Relaxed structures: Hf2Ge

In Hf2Ge, one Hf atom in 18 (11-fold site) was replaced by Ti or Zr. All runs used one cell of 27 atoms, in which the atoms and the lattice relaxed.

Hf2Ge (P-62m), relaxed in r2SCAN:
{"group": "P-62m", "cell": {"a": 7.342, "c": 3.743}, "sites": [["Ge", "1b", 0, 0, 0.5], ["Ge", "2c", "1/3", "2/3", 0], ["Hf", "3f", 0, 0.7436, 0], ["Hf", "3g", 0, 0.4045, 0.5]]}

Hf2Ge (P-62m), relaxed in PBEsol:
{"group": "P-62m", "cell": {"a": 7.301, "c": 3.706}, "sites": [["Ge", "1b", 0, 0, 0.5], ["Ge", "2c", "1/3", "2/3", 0], ["Hf", "3f", 0, 0.7426, 0], ["Hf", "3g", 0, 0.4039, 0.5]]}

Hf2Ge (P-62m), relaxed in HSE06:
{"group": "P-62m", "cell": {"a": 7.358, "c": 3.75}, "sites": [["Ge", "1a", 0, 0, 0], ["Ge", "2d", "1/3", "2/3", 0.5], ["Hf", "3f", 0, 0.5954, 0], ["Hf", "3g", 0, 0.2556, 0.5]]}

Ti substituting for Hf (11-fold site) in Hf2Ge (P-62m), 1 in 18, relaxed in r2SCAN:
27
Lattice="7.3351 0.0076 3.7297 -3.661 6.341 3.7297 -3.6742 -6.3486 3.7297" pbc="T T T"
Hf -0.948 1.642 1.839
Hf -0.944 -1.629 1.867
Hf 1.883 0.003 1.867
Hf -2.176 -3.785 3.732
Hf 1.481 -2.565 3.731
Hf -2.959 0.006 3.725
Ge -0.005 0.009 3.727
Hf 4.366 -0.008 3.732
Hf 1.474 2.566 3.725
Hf -2.178 3.772 3.728
Ge -3.656 6.332 3.725
Hf 2.714 -4.7 5.615
Ge 0.003 -4.22 5.621
Ge -3.675 -2.118 5.57
Ge 3.653 -2.113 5.621
Hf -0.932 -1.63 5.605
Hf -5.451 -0.02 5.582
Hf 1.878 -0.008 5.605
Hf -0.941 1.629 5.6
Ge -3.668 2.107 5.595
Ge 3.671 2.123 5.57
Ge 0.009 4.23 5.595
Hf 2.743 4.711 5.582
Ti 1.477 -2.558 7.458
Hf -2.967 -0.004 7.461
Ge -0.001 0.001 7.467
Hf 1.487 2.568 7.461

Ti substituting for Hf (11-fold site) in Hf2Ge (P-62m), 1 in 18, relaxed in PBEsol:
27
Lattice="7.2932 0.0059 3.6922 -3.6416 6.3074 3.6923 -3.6517 -6.3132 3.6922" pbc="T T T"
Hf -0.943 -1.628 1.85
Hf 1.882 0.003 1.85
Hf -0.947 1.64 1.819
Hf -2.164 -3.769 3.696
Hf 1.471 -2.548 3.696
Hf -2.939 0.008 3.687
Ge -0.006 0.01 3.689
Hf 4.346 -0.01 3.696
Hf 1.462 2.549 3.687
Hf -2.168 3.755 3.688
Ge -3.635 6.296 3.689
Ge -3.655 -2.106 5.511
Hf -0.931 -1.627 5.547
Hf -5.412 -0.018 5.526
Hf 1.875 -0.007 5.547
Hf -0.94 1.628 5.544
Ge -3.647 2.097 5.538
Ge 3.651 2.112 5.511
Ge 0.007 4.207 5.538
Hf 2.722 4.678 5.526
Hf 2.697 -4.671 5.559
Ge 0.006 -4.196 5.568
Ge 3.631 -2.104 5.568
Ti 1.466 -2.539 7.383
Hf -2.947 -0.004 7.386
Ge 0 0 7.391
Hf 1.477 2.55 7.386

Ti substituting for Hf (11-fold site) in Hf2Ge (P-62m), 1 in 18, relaxed in HSE06:
27
Lattice="7.3501 0.0082 3.735 -3.668 6.3531 3.735 -3.6821 -6.3613 3.735" pbc="T T T"
Hf -0.949 1.643 1.838
Hf -0.945 -1.628 1.87
Hf 1.883 0.004 1.87
Hf -2.179 -3.793 3.738
Hf 1.484 -2.571 3.731
Hf -2.965 0.007 3.73
Ge -0.004 0.008 3.732
Hf 4.374 -0.01 3.738
Hf 1.476 2.571 3.73
Hf -2.181 3.778 3.738
Ge -3.662 6.342 3.73
Hf 2.72 -4.71 5.626
Ge 0.004 -4.226 5.631
Ge -3.684 -2.122 5.575
Ge 3.658 -2.117 5.631
Hf -0.931 -1.629 5.616
Hf -5.467 -0.022 5.587
Hf 1.876 -0.009 5.616
Hf -0.939 1.626 5.607
Ge -3.675 2.111 5.603
Ge 3.68 2.13 5.575
Ge 0.009 4.238 5.603
Hf 2.753 4.723 5.587
Ti 1.48 -2.564 7.469
Hf -2.973 -0.004 7.471
Ge -0.002 0.004 7.478
Hf 1.49 2.573 7.471

Zr substituting for Hf (11-fold site) in Hf2Ge (P-62m), 1 in 18, relaxed in r2SCAN:
27
Lattice="7.3476 0.0022 3.7477 -3.6719 6.36 3.7478 -3.6757 -6.3621 3.7477" pbc="T T T"
Hf -0.941 -1.629 1.871
Hf 1.882 0 1.871
Hf -0.942 1.631 1.881
Hf -2.19 -3.787 3.745
Hf 1.486 -2.573 3.738
Hf -2.971 -0.005 3.749
Ge 0.001 -0.002 3.748
Hf 4.375 0.003 3.745
Hf 1.49 2.571 3.749
Hf -2.187 3.788 3.756
Hf 2.73 -4.728 5.616
Ge -0.006 -4.244 5.614
Ge -3.67 -2.12 5.63
Ge 3.678 -2.117 5.614
Hf -0.943 -1.63 5.619
Hf -5.466 0.001 5.626
Hf 1.883 0.001 5.619
Hf -0.941 1.629 5.62
Ge -3.674 2.118 5.622
Ge 3.671 2.118 5.63
Ge 0.003 4.241 5.622
Hf 2.732 4.734 5.626
Ge 3.668 -6.353 7.496
Zr 1.488 -2.578 7.496
Hf -2.971 -0.001 7.496
Ge 0 -0.001 7.495
Hf 1.486 2.573 7.496

Zr substituting for Hf (11-fold site) in Hf2Ge (P-62m), 1 in 18, relaxed in PBEsol:
27
Lattice="7.3056 0.0021 3.7102 -3.6509 6.3236 3.7102 -3.6546 -6.3257 3.7102" pbc="T T T"
Hf -0.94 -1.627 1.853
Hf 1.879 0.001 1.853
Hf -0.94 1.629 1.861
Hf -2.18 -3.769 3.708
Hf 1.475 -2.555 3.701
Hf -2.95 -0.005 3.711
Ge 0.001 -0.002 3.71
Hf 4.354 0.003 3.708
Hf 1.479 2.553 3.711
Hf -2.176 3.77 3.718
Hf 2.71 -4.694 5.56
Ge -0.004 -4.218 5.559
Ge -3.65 -2.108 5.573
Ge 3.655 -2.105 5.559
Hf -0.942 -1.628 5.563
Hf -5.426 0.001 5.57
Hf 1.88 0.002 5.563
Hf -0.939 1.626 5.564
Ge -3.653 2.106 5.565
Ge 3.651 2.107 5.573
Ge 0.003 4.216 5.565
Hf 2.713 4.7 5.57
Ge 3.647 -6.317 7.421
Zr 1.478 -2.559 7.421
Hf -2.95 -0.001 7.42
Ge 0.001 -0.002 7.421
Hf 1.476 2.554 7.42

Zr substituting for Hf (11-fold site) in Hf2Ge (P-62m), 1 in 18, relaxed in HSE06:
27
Lattice="7.363 0.0024 3.7524 -3.6794 6.3729 3.7524 -3.6836 -6.3753 3.7524" pbc="T T T"
Hf -0.941 -1.629 1.874
Hf 1.881 0.001 1.874
Hf -0.941 1.631 1.881
Hf 1.489 -2.579 3.742
Hf -2.194 -3.794 3.75
Hf -2.978 -0.004 3.753
Ge 0.001 -0.002 3.752
Hf 4.383 0.003 3.75
Hf 1.493 2.577 3.753
Hf -2.191 3.795 3.761
Hf 2.738 -4.742 5.624
Ge -0.004 -4.25 5.624
Ge -3.679 -2.125 5.634
Ge 3.683 -2.121 5.624
Hf -0.942 -1.629 5.627
Hf -5.482 0 5.632
Hf 1.882 0.001 5.627
Hf -0.94 1.628 5.628
Ge -3.681 2.122 5.629
Ge 3.68 2.124 5.634
Ge 0.003 4.249 5.629
Hf 2.741 4.747 5.632
Ge 3.676 -6.367 7.505
Zr 1.491 -2.582 7.505
Hf -2.978 -0.001 7.505
Ge 0.001 -0.002 7.505
Hf 1.49 2.579 7.505
